Relaxed structures: CaIrGaSn

In CaIrGaSn at 2 GPa, every Ga atom was replaced by Al, Si, Ge or In. Each began in the structure of CaIrGaSn, and the atoms and the lattice relaxed at 2 GPa within its symmetry.

CaIrGaSn (Cmc21), at 2 GPa, relaxed in HISS:
{"group": "Cmc2_1", "cell": {"a": 4.235, "b": 10.435, "c": 7.236}, "sites": [["Ca", "4a", 0, 0.0699, 0.0011], ["Ga", "4a", 0, 0.3391, 0.2147], ["Ir", "4a", 0, 0.2112, 0.5213], ["Sn", "4a", 0, 0.362, 0.8167]]}

CaIrAlSn (Cmc21), at 2 GPa, relaxed in r2SCAN:
{"group": "Cmc2_1", "cell": {"a": 4.256, "b": 10.476, "c": 7.279}, "sites": [["Al", "4a", 0, 0.3293, 0.2114], ["Ca", "4a", 0, 0.0668, 0.0013], ["Ir", "4a", 0, 0.2133, 0.5239], ["Sn", "4a", 0, 0.3652, 0.8173]]}

CaIrAlSn (Cmc21), at 2 GPa, relaxed in PBEsol:
{"group": "Cmc2_1", "cell": {"a": 4.239, "b": 10.343, "c": 7.23}, "sites": [["Al", "4a", 0, 0.333, 0.2123], ["Ca", "4a", 0, 0.0689, 0.0018], ["Ir", "4a", 0, 0.2126, 0.5235], ["Sn", "4a", 0, 0.3682, 0.8163]]}

CaIrAlSn (Cmc21), at 2 GPa, relaxed in HSE06:
{"group": "Cmc2_1", "cell": {"a": 4.24, "b": 10.477, "c": 7.28}, "sites": [["Al", "4a", 0, 0.3297, 0.2116], ["Ca", "4a", 0, 0.0666, 0.0014], ["Ir", "4a", 0, 0.2138, 0.524], ["Sn", "4a", 0, 0.3649, 0.8169]]}

CaIrAlSn (Cmc21), at 2 GPa, relaxed in HISS:
{"group": "Cmc2_1", "cell": {"a": 4.231, "b": 10.455, "c": 7.279}, "sites": [["Al", "4a", 0, 0.3281, 0.211], ["Ca", "4a", 0, 0.0659, 0.0016], ["Ir", "4a", 0, 0.214, 0.524], ["Sn", "4a", 0, 0.3633, 0.8173]]}

CaIrSiSn (Cmc21), at 2 GPa, relaxed in r2SCAN:
{"group": "Cmc2_1", "cell": {"a": 4.09, "b": 11.532, "c": 6.915}, "sites": [["Ca", "4a", 0, 0.0708, 0.9725], ["Ir", "4a", 0, 0.2181, 0.5398], ["Si", "4a", 0, 0.2994, 0.2174], ["Sn", "4a", 0, 0.3791, 0.8242]]}

CaIrSiSn (Cmc21), at 2 GPa, relaxed in PBEsol:
{"group": "Cmc2_1", "cell": {"a": 4.128, "b": 10.82, "c": 6.912}, "sites": [["Ca", "4a", 0, 0.0727, 0.9839], ["Ir", "4a", 0, 0.2117, 0.5345], ["Si", "4a", 0, 0.3163, 0.2176], ["Sn", "4a", 0, 0.3804, 0.8178]]}

CaIrSiSn (Cmc21), at 2 GPa, relaxed in HSE06:
{"group": "Cmc2_1", "cell": {"a": 4.061, "b": 11.634, "c": 6.908}, "sites": [["Ca", "4a", 0, 0.0708, 0.9705], ["Ir", "4a", 0, 0.22, 0.5405], ["Si", "4a", 0, 0.2973, 0.2171], ["Sn", "4a", 0, 0.3792, 0.8258]]}

CaIrSiSn (Cmc21), at 2 GPa, relaxed in HISS (doubtful: it relaxed to a cell whose proportions differ from the given one's by over 8%):
{"group": "Cmc2_1", "cell": {"a": 3.99, "b": 12.243, "c": 6.872}, "sites": [["Ca", "4a", 0, 0.0748, 0.9567], ["Ir", "4a", 0, 0.2279, 0.5444], ["Si", "4a", 0, 0.2846, 0.2172], ["Sn", "4a", 0, 0.3799, 0.8356]]}

CaIrGeSn (Cmc21), at 2 GPa, relaxed in r2SCAN:
{"group": "Cmc2_1", "cell": {"a": 4.206, "b": 10.694, "c": 7.152}, "sites": [["Ca", "4a", 0, 0.0729, 0.9932], ["Ge", "4a", 0, 0.3362, 0.2196], ["Ir", "4a", 0, 0.209, 0.5264], ["Sn", "4a", 0, 0.3708, 0.8147]]}

CaIrGeSn (Cmc21), at 2 GPa, relaxed in PBEsol:
{"group": "Cmc2_1", "cell": {"a": 4.204, "b": 10.535, "c": 7.093}, "sites": [["Ca", "4a", 0, 0.0749, 0.9938], ["Ge", "4a", 0, 0.3385, 0.2202], ["Ir", "4a", 0, 0.2079, 0.5261], ["Sn", "4a", 0, 0.3735, 0.8138]]}

CaIrGeSn (Cmc21), at 2 GPa, relaxed in HSE06:
{"group": "Cmc2_1", "cell": {"a": 4.219, "b": 10.589, "c": 7.14}, "sites": [["Ca", "4a", 0, 0.0737, 0.9939], ["Ge", "4a", 0, 0.3371, 0.2192], ["Ir", "4a", 0, 0.2081, 0.5259], ["Sn", "4a", 0, 0.3702, 0.8149]]}

CaIrGeSn (Cmc21), at 2 GPa, relaxed in HISS:
{"group": "Cmc2_1", "cell": {"a": 4.198, "b": 10.55, "c": 7.132}, "sites": [["Ca", "4a", 0, 0.0735, 0.9941], ["Ge", "4a", 0, 0.3372, 0.2191], ["Ir", "4a", 0, 0.2083, 0.5256], ["Sn", "4a", 0, 0.369, 0.8151]]}

CaIrInSn (Cmc21), at 2 GPa, relaxed in r2SCAN:
{"group": "Cmc2_1", "cell": {"a": 4.335, "b": 10.555, "c": 7.622}, "sites": [["Ca", "4a", 0, 0.0678, 0.0161], ["In", "4a", 0, 0.3596, 0.2136], ["Ir", "4a", 0, 0.2133, 0.5113], ["Sn", "4a", 0, 0.35, 0.8128]]}

CaIrInSn (Cmc21), at 2 GPa, relaxed in PBEsol:
{"group": "Cmc2_1", "cell": {"a": 4.303, "b": 10.456, "c": 7.583}, "sites": [["Ca", "4a", 0, 0.0687, 0.0161], ["In", "4a", 0, 0.3611, 0.2141], ["Ir", "4a", 0, 0.2133, 0.5112], ["Sn", "4a", 0, 0.3512, 0.8125]]}

CaIrInSn (Cmc21), at 2 GPa, relaxed in HSE06:
{"group": "Cmc2_1", "cell": {"a": 4.328, "b": 10.565, "c": 7.609}, "sites": [["Ca", "4a", 0, 0.0674, 0.0164], ["In", "4a", 0, 0.3593, 0.2138], ["Ir", "4a", 0, 0.2135, 0.5111], ["Sn", "4a", 0, 0.3492, 0.8126]]}

CaIrInSn (Cmc21), at 2 GPa, relaxed in HISS:
{"group": "Cmc2_1", "cell": {"a": 4.319, "b": 10.533, "c": 7.588}, "sites": [["Ca", "4a", 0, 0.0673, 0.0165], ["In", "4a", 0, 0.3585, 0.2134], ["Ir", "4a", 0, 0.2132, 0.5112], ["Sn", "4a", 0, 0.3486, 0.8128]]}
